Relaxed structures: CoFe

A uniaxial stress strained CoFe along [001]. Positive strain is tensile. Indices refer to the conventional cell of the ordered crystal (Amm2). On the cubic axes of the simpler crystal in which Fe and Co aren't told apart, [001] is of the type <110>. The atoms and the rest of the lattice relaxed, so that the only stress is the imposed one.

CoFe (Amm2), -0.5% uniaxial strain along [001], spin-polarized, relaxed in PBE (VASP):
{"group": "Amm2", "cell": {"a": 2.838, "b": 4.017, "c": 11.986}, "sites": [["Co", "2a", 0, 0, 0.0006], ["Co", "2a", 0, 0, 0.3342], ["Co", "2b", 0.5, 0, 0.832], ["Fe", "2a", 0, 0, 0.6681], ["Fe", "2b", 0.5, 0, 0.1663], ["Fe", "2b", 0.5, 0, 0.4988]]}

CoFe (Amm2), -1% uniaxial strain along [001], spin-polarized, relaxed in PBE (VASP):
{"group": "Amm2", "cell": {"a": 2.847, "b": 4.017, "c": 11.926}, "sites": [["Co", "2a", 0, 0, 0.0006], ["Co", "2a", 0, 0, 0.3342], ["Co", "2b", 0.5, 0, 0.832], ["Fe", "2a", 0, 0, 0.6682], ["Fe", "2b", 0.5, 0, 0.1663], ["Fe", "2b", 0.5, 0, 0.4987]]}

CoFe (Amm2), -1.5% uniaxial strain along [001], spin-polarized, relaxed in PBE (VASP):
{"group": "Amm2", "cell": {"a": 2.856, "b": 4.016, "c": 11.866}, "sites": [["Co", "2a", 0, 0, 0.0006], ["Co", "2a", 0, 0, 0.3342], ["Co", "2b", 0.5, 0, 0.8321], ["Fe", "2a", 0, 0, 0.6682], ["Fe", "2b", 0.5, 0, 0.1663], ["Fe", "2b", 0.5, 0, 0.4987]]}

CoFe (Amm2), -1.5% uniaxial strain along [001], other dimensions held, spin-polarized, relaxed in PBE (VASP):
{"group": "Amm2", "cell": {"a": 2.83, "b": 4.017, "c": 11.866}, "sites": [["Co", "2a", 0, 0, 0.0006], ["Co", "2a", 0, 0, 0.3342], ["Co", "2b", 0.5, 0, 0.8321], ["Fe", "2a", 0, 0, 0.6681], ["Fe", "2b", 0.5, 0, 0.1663], ["Fe", "2b", 0.5, 0, 0.4988]]}
